Relaxed structures: Sc4HfTiO10

In Sc4HfTiO10, one Sc atom in 12 (site 1 of 4) was replaced by Cd or Hg. All runs used one cell of 48 atoms, in which the atoms and the lattice relaxed.

Sc4HfTiO10 (Cm), relaxed in HSE06:
{"group": "Cm", "cell": {"a": 10.251, "b": 3.892, "c": 10.342, "beta": 90.87}, "sites": [["Hf", "2a", 0.3639, 0, 0.5624], ["O", "2a", 0.0497, 0.5, 0.6156], ["O", "2a", 0.0514, 0.5, 0.8938], ["O", "2a", 0.1855, 0, 0.0695], ["O", "2a", 0.1994, 0, 0.4241], ["O", "2a", 0.2321, 0.5, 0.2378], ["O", "2a", 0.2683, 0, 0.7499], ["O", "2a", 0.2988, 0.5, 0.9372], ["O", "2a", 0.3068, 0.5, 0.5746], ["O", "2a", 0.4494, 0, 0.3848], ["O", "2a", 0.4656, 0, 0.1177], ["Sc", "2a", 0.1367, 0.5, 0.4304], ["Sc", "2a", 0.1899, 0.5, 0.7557], ["Sc", "2a", 0.3082, 0, 0.246], ["Sc", "2a", 0.3609, 0, 0.9409], ["Ti", "2a", 0.1333, 0.5, 0.0597]]}

Sc4HfTiO10 (Cm), relaxed in PBEsol:
{"group": "Cm", "cell": {"a": 10.229, "b": 3.884, "c": 10.301, "beta": 90.83}, "sites": [["Hf", "2a", 0.3641, 0, 0.5621], ["O", "2a", 0.05, 0.5, 0.616], ["O", "2a", 0.051, 0.5, 0.8925], ["O", "2a", 0.1851, 0, 0.0693], ["O", "2a", 0.1992, 0, 0.4243], ["O", "2a", 0.2315, 0.5, 0.2386], ["O", "2a", 0.2687, 0, 0.75], ["O", "2a", 0.2992, 0.5, 0.9371], ["O", "2a", 0.307, 0.5, 0.5745], ["O", "2a", 0.4498, 0, 0.3839], ["O", "2a", 0.4647, 0, 0.1185], ["Sc", "2a", 0.1369, 0.5, 0.4309], ["Sc", "2a", 0.1913, 0.5, 0.7557], ["Sc", "2a", 0.3069, 0, 0.2461], ["Sc", "2a", 0.3611, 0, 0.9411], ["Ti", "2a", 0.1334, 0.5, 0.0596]]}

Sc4HfTiO10 (Cm), relaxed in r2SCAN+D3(BJ)-ATM:
{"group": "Cm", "cell": {"a": 10.244, "b": 3.89, "c": 10.331, "beta": 90.83}, "sites": [["Hf", "2a", 0.3642, 0, 0.5624], ["O", "2a", 0.0498, 0.5, 0.616], ["O", "2a", 0.0511, 0.5, 0.8927], ["O", "2a", 0.1847, 0, 0.0693], ["O", "2a", 0.199, 0, 0.4246], ["O", "2a", 0.2319, 0.5, 0.2383], ["O", "2a", 0.2685, 0, 0.7498], ["O", "2a", 0.2995, 0.5, 0.9373], ["O", "2a", 0.3076, 0.5, 0.5743], ["O", "2a", 0.4495, 0, 0.3844], ["O", "2a", 0.4648, 0, 0.1183], ["Sc", "2a", 0.1368, 0.5, 0.4304], ["Sc", "2a", 0.1907, 0.5, 0.7555], ["Sc", "2a", 0.3076, 0, 0.2461], ["Sc", "2a", 0.3611, 0, 0.9407], ["Ti", "2a", 0.1333, 0.5, 0.0599]]}

Cd substituting for Sc (site 1 of 4) in Sc4HfTiO10 (Cm), 1 in 12, spin-polarized, relaxed in HSE06:
48
Lattice="5.1232 5.8635 0.0378 -5.1232 5.8635 -0.0378 0.0756 0 10.4304" pbc="T T T"
Ti -1.353 1.99 0.594
Ti -1.385 5.864 0.607
Ti -1.353 9.737 0.594
O -1.891 3.901 0.693
O 3.253 5.864 0.699
O -1.891 7.826 0.693
O 0.367 1.986 1.214
O 0.368 5.864 1.248
O 0.367 9.741 1.214
O -2.447 5.864 2.325
Sc 2.057 5.864 2.431
Sc -3.164 3.906 2.537
O 2.785 3.914 2.458
Sc -3.164 7.821 2.537
O 2.785 7.814 2.458
O 0.516 1.917 4.017
O 0.516 9.81 4.017
O 0.858 5.864 4.069
O -2.076 3.843 4.388
Cd -1.319 5.864 4.413
O 3.02 5.864 4.444
O -2.076 7.884 4.388
Sc -1.398 1.968 4.488
Sc -1.398 9.759 4.488
Hf 1.428 1.943 5.873
Hf 1.428 9.784 5.873
O 2.007 3.907 6.063
O -3.205 5.864 6.094
Hf 1.438 5.864 6.065
O 2.007 7.82 6.063
O -0.482 1.976 6.398
O -0.482 9.751 6.398
O -0.431 5.864 6.518
O -2.691 3.905 7.816
O -2.691 7.822 7.816
Sc 3.254 3.873 7.915
Sc -1.919 5.864 7.883
O 2.479 5.864 7.881
Sc 3.254 7.854 7.915
O -0.445 1.987 9.312
O -0.46 5.864 9.337
O -0.445 9.74 9.312
Sc 1.505 1.962 9.82
O 2.137 3.912 9.783
O -2.992 5.864 9.756
Sc 1.497 5.864 9.82
O 2.137 7.815 9.783
Sc 1.505 9.765 9.82

Cd substituting for Sc (site 1 of 4) in Sc4HfTiO10 (Cm), 1 in 12, spin-polarized, relaxed in PBEsol:
48
Lattice="5.1278 5.8535 0.0418 -5.1278 5.8535 -0.0418 0.0845 0 10.3333" pbc="T T T"
Ti -1.363 1.963 0.597
Ti -1.383 5.853 0.6
Ti -1.363 9.744 0.597
O -1.895 3.892 0.683
O 3.237 5.853 0.719
O -1.895 7.815 0.683
O 0.367 1.976 1.22
O 0.365 5.853 1.226
O 0.367 9.731 1.22
O -2.426 5.853 2.325
Sc -3.141 3.884 2.51
O 2.777 3.914 2.459
Sc 2.021 5.853 2.5
Sc -3.141 7.823 2.51
O 2.777 7.793 2.459
O 0.54 1.935 3.971
O 0.692 5.853 4.014
O 0.54 9.772 3.971
O -2.064 3.824 4.346
O -2.064 7.882 4.346
Sc -1.368 1.941 4.443
Cd -1.349 5.853 4.407
O 3.118 5.853 4.414
Sc -1.368 9.766 4.443
Hf 1.442 1.958 5.819
Hf 1.442 9.749 5.819
Hf 1.479 5.853 5.888
O 2.033 3.903 5.988
O -3.162 5.853 5.991
O 2.033 7.804 5.988
O -0.46 1.977 6.353
O -0.46 9.73 6.353
O -0.404 5.853 6.483
O -2.698 3.899 7.739
O -2.698 7.808 7.739
Sc 3.243 3.886 7.839
Sc -1.936 5.853 7.814
O 2.482 5.853 7.788
Sc 3.243 7.821 7.839
O -0.44 1.955 9.216
O -0.448 5.853 9.208
O -0.44 9.752 9.216
Sc 1.504 1.963 9.735
O 2.137 3.906 9.695
O -2.992 5.853 9.665
Sc 1.504 5.853 9.728
O 2.137 7.801 9.695
Sc 1.504 9.744 9.735

Cd substituting for Sc (site 1 of 4) in Sc4HfTiO10 (Cm), 1 in 12, spin-polarized, relaxed in r2SCAN:
48
Lattice="5.1307 5.87 0.039 -5.1307 5.87 -0.039 0.0782 0 10.4265" pbc="T T T"
Ti -1.358 1.985 0.597
Ti -1.39 5.87 0.611
Ti -1.358 9.755 0.597
O -1.892 3.904 0.692
O 3.253 5.87 0.708
O -1.892 7.836 0.692
O 0.371 1.987 1.221
O 0.371 9.753 1.221
O 0.37 5.87 1.253
O -2.452 5.87 2.333
Sc -3.16 3.907 2.534
O 2.785 3.92 2.468
Sc 2.049 5.87 2.457
Sc -3.16 7.833 2.534
O 2.785 7.82 2.468
O 0.527 1.924 4.014
O 0.527 9.816 4.014
O 0.802 5.87 4.069
O -2.066 3.845 4.389
Cd -1.325 5.87 4.422
O 3.056 5.87 4.447
O -2.066 7.895 4.389
Sc -1.391 1.962 4.484
Sc -1.391 9.778 4.484
Hf 1.435 1.949 5.871
Hf 1.435 9.791 5.871
Hf 1.447 5.87 6.036
O 2.012 3.912 6.051
O -3.192 5.87 6.064
O 2.012 7.828 6.051
O -0.473 1.975 6.402
O -0.473 9.765 6.402
O -0.42 5.87 6.528
O -2.696 3.911 7.807
O -2.696 7.829 7.807
Sc 3.253 3.883 7.908
Sc -1.923 5.87 7.879
O 2.483 5.87 7.87
Sc 3.253 7.857 7.908
O -0.444 1.981 9.301
O -0.459 5.87 9.323
O -0.444 9.759 9.301
Sc 1.506 1.965 9.815
O 2.134 3.917 9.779
O -3.002 5.87 9.751
Sc 1.498 5.87 9.815
O 2.134 7.823 9.779
Sc 1.506 9.775 9.815

Cd substituting for Sc (site 1 of 4) in Sc4HfTiO10 (Cm), 1 in 12, spin-polarized, relaxed in r2SCAN+D3(BJ)-ATM:
48
Lattice="5.121 5.8601 0.0391 -5.121 5.8601 -0.0391 0.0784 0 10.4039" pbc="T T T"
Ti -1.356 1.981 0.596
Ti -1.388 5.86 0.61
Ti -1.356 9.74 0.596
O -1.886 3.897 0.69
O 3.252 5.86 0.705
O -1.886 7.823 0.69
O 0.371 1.984 1.22
O 0.371 9.736 1.22
O 0.37 5.86 1.252
O -2.448 5.86 2.327
Sc -3.153 3.9 2.528
O 2.78 3.913 2.463
Sc 2.045 5.86 2.453
Sc -3.153 7.82 2.528
O 2.78 7.807 2.463
O 0.526 1.919 4.003
O 0.526 9.801 4.003
O 0.799 5.86 4.059
O -2.059 3.84 4.379
Cd -1.321 5.86 4.409
O 3.051 5.86 4.438
O -2.059 7.881 4.379
Sc -1.389 1.959 4.473
Sc -1.389 9.762 4.473
Hf 1.432 1.946 5.859
Hf 1.432 9.774 5.859
O 2.007 3.905 6.037
Hf 1.443 5.86 6.023
O 2.007 7.815 6.037
O -3.187 5.86 6.052
O -0.473 1.972 6.389
O -0.473 9.748 6.389
O -0.422 5.86 6.513
O -2.691 3.904 7.791
O -2.691 7.816 7.791
Sc 3.246 3.877 7.892
Sc -1.921 5.86 7.862
O 2.479 5.86 7.854
Sc 3.246 7.844 7.892
O -0.442 1.978 9.279
O -0.457 5.86 9.301
O -0.442 9.742 9.279
O -2.998 5.86 9.732
Sc 1.503 1.962 9.794
O 2.129 3.91 9.761
Sc 1.494 5.86 9.794
O 2.129 7.81 9.761
Sc 1.503 9.759 9.794

Hg substituting for Sc (site 1 of 4) in Sc4HfTiO10 (Cm), 1 in 12, spin-polarized, relaxed in HSE06:
48
Lattice="5.1273 5.8594 0.0537 -5.1273 5.8594 -0.0537 0.1076 0 10.4339" pbc="T T T"
Ti -1.375 1.969 0.594
Ti -1.394 5.859 0.625
Ti -1.375 9.75 0.594
O -1.906 3.879 0.682
O 3.21 5.859 0.743
O -1.906 7.84 0.682
O 0.348 1.992 1.216
O 0.348 9.727 1.216
O 0.341 5.859 1.265
O -2.556 5.859 2.233
Sc -3.171 3.896 2.493
O 2.774 3.915 2.489
Sc 2.011 5.859 2.531
Sc -3.171 7.823 2.493
O 2.774 7.804 2.489
O 0.581 1.935 4.035
O 0.581 9.784 4.035
O 0.668 5.859 4.076
O -1.997 3.846 4.364
O 3.116 5.859 4.436
O -1.997 7.873 4.364
Sc -1.338 1.924 4.466
Hg -1.373 5.859 4.466
Sc -1.338 9.795 4.466
Hf 1.463 1.966 5.895
Hf 1.463 9.753 5.895
O 2.073 3.903 6.03
O -3.128 5.859 6.028
Hf 1.493 5.859 5.99
O 2.073 7.816 6.03
O -0.433 1.967 6.408
O -0.433 9.752 6.408
O -0.312 5.859 6.659
O -2.67 3.901 7.797
O -2.67 7.818 7.797
Sc 3.282 3.892 7.93
Sc -1.86 5.859 7.905
O 2.515 5.859 7.867
Sc 3.282 7.827 7.93
O -0.429 1.952 9.318
O -0.429 9.767 9.318
O -0.445 5.859 9.369
O -2.981 5.859 9.735
Sc 1.523 1.956 9.824
O 2.157 3.911 9.785
Sc 1.512 5.859 9.841
O 2.157 7.808 9.785
Sc 1.523 9.763 9.824

Hg substituting for Sc (site 1 of 4) in Sc4HfTiO10 (Cm), 1 in 12, spin-polarized, relaxed in PBEsol:
48
Lattice="5.1207 5.8491 0.0511 -5.1207 5.8491 -0.0511 0.1027 0 10.3871" pbc="T T T"
Ti -1.375 1.963 0.59
Ti -1.392 5.849 0.623
Ti -1.375 9.736 0.59
O -1.9 3.875 0.678
O 3.213 5.849 0.731
O -1.9 7.823 0.678
O 0.357 1.992 1.217
O 0.357 9.706 1.217
O 0.351 5.849 1.264
O -2.556 5.849 2.237
Sc -3.156 3.884 2.483
O 2.779 3.91 2.484
Sc 2.016 5.849 2.526
Sc -3.156 7.814 2.483
O 2.779 7.789 2.484
O 0.574 1.942 4.009
O 0.68 5.849 4.048
O 0.574 9.756 4.009
O -2.01 3.83 4.347
O -2.01 7.868 4.347
Hg -1.366 5.849 4.437
O 3.123 5.849 4.423
Sc -1.339 1.92 4.452
Sc -1.339 9.778 4.452
Hf 1.454 1.967 5.867
Hf 1.454 9.731 5.867
O 2.067 3.897 6.004
O -3.131 5.849 5.996
Hf 1.485 5.849 5.95
O 2.067 7.801 6.004
O -0.438 1.967 6.385
O -0.438 9.731 6.385
O -0.318 5.849 6.635
O -2.677 3.896 7.764
O 2.505 5.849 7.836
O -2.677 7.802 7.764
Sc 3.258 3.887 7.893
Sc -1.876 5.849 7.868
Sc 3.258 7.811 7.893
O -0.427 1.945 9.262
O -0.445 5.849 9.313
O -0.427 9.753 9.262
O 2.146 3.903 9.741
O -2.986 5.849 9.695
O 2.146 7.795 9.741
Sc 1.515 1.951 9.781
Sc 1.505 5.849 9.796
Sc 1.515 9.747 9.781

Hg substituting for Sc (site 1 of 4) in Sc4HfTiO10 (Cm), 1 in 12, spin-polarized, relaxed in r2SCAN:
48
Lattice="5.1368 5.8672 0.0526 -5.1368 5.8672 -0.0526 0.1054 0 10.4389" pbc="T T T"
Ti -1.378 1.97 0.595
Ti -1.397 5.867 0.627
Ti -1.378 9.764 0.595
O -1.906 3.886 0.682
O 3.223 5.867 0.738
O -1.906 7.849 0.682
O 0.356 1.998 1.221
O 0.356 9.737 1.221
O 0.348 5.867 1.272
O -2.569 5.867 2.243
Sc -3.175 3.897 2.495
O 2.783 3.921 2.496
Sc 2.018 5.867 2.539
Sc -3.175 7.837 2.495
O 2.783 7.813 2.496
O 0.581 1.944 4.036
O 0.581 9.79 4.036
O 0.685 5.867 4.076
O -2.008 3.847 4.372
Hg -1.373 5.867 4.447
O 3.136 5.867 4.448
O -2.008 7.888 4.372
Sc -1.341 1.927 4.471
Sc -1.341 9.808 4.471
Hf 1.461 1.971 5.9
Hf 1.461 9.764 5.9
O 2.07 3.908 6.031
O -3.146 5.867 6.028
Hf 1.491 5.867 5.987
O 2.07 7.826 6.031
O -0.434 1.974 6.417
O -0.434 9.76 6.417
O -0.314 5.867 6.662
O -2.679 3.907 7.798
O -2.679 7.827 7.798
Sc 3.278 3.899 7.931
Sc -1.87 5.867 7.902
O 2.516 5.867 7.871
Sc 3.278 7.836 7.931
O -0.429 1.952 9.313
O -0.429 9.782 9.313
O -0.446 5.867 9.365
O -2.994 5.867 9.74
Sc 1.523 1.957 9.826
O 2.153 3.915 9.79
Sc 1.511 5.867 9.842
O 2.153 7.819 9.79
Sc 1.523 9.777 9.826

Hg substituting for Sc (site 1 of 4) in Sc4HfTiO10 (Cm), 1 in 12, spin-polarized, relaxed in r2SCAN+D3(BJ)-ATM:
48
Lattice="5.1267 5.8579 0.0527 -5.1267 5.8579 -0.0527 0.1056 0 10.4172" pbc="T T T"
Ti -1.376 1.966 0.595
Ti -1.395 5.858 0.625
Ti -1.376 9.75 0.595
O -1.899 3.881 0.679
O 3.221 5.858 0.736
O -1.899 7.835 0.679
O 0.356 1.995 1.221
O 0.356 9.721 1.221
O 0.347 5.858 1.271
O -2.567 5.858 2.24
Sc -3.167 3.89 2.49
O 2.778 3.915 2.49
Sc 2.016 5.858 2.535
Sc -3.167 7.826 2.49
O 2.778 7.801 2.49
O 0.581 1.94 4.026
O 0.581 9.776 4.026
O 0.683 5.858 4.066
O -2 3.839 4.362
Hg -1.373 5.858 4.429
O 3.132 5.858 4.436
O -2 7.877 4.362
Sc -1.337 1.923 4.461
Sc -1.337 9.793 4.461
Hf 1.459 1.967 5.889
Hf 1.459 9.749 5.889
O 2.065 3.903 6.018
O -3.139 5.858 6.016
Hf 1.485 5.858 5.975
O 2.065 7.813 6.018
O -0.434 1.969 6.404
O -0.434 9.747 6.404
O -0.317 5.858 6.647
O -2.674 3.9 7.783
O -2.674 7.816 7.783
Sc 3.271 3.893 7.915
Sc -1.87 5.858 7.885
O 2.51 5.858 7.857
Sc 3.271 7.823 7.915
O -0.427 1.949 9.291
O -0.445 5.858 9.343
O -0.427 9.767 9.291
O -2.991 5.858 9.722
Sc 1.519 1.954 9.806
O 2.147 3.909 9.773
Sc 1.508 5.858 9.822
O 2.147 7.807 9.773
Sc 1.519 9.762 9.806
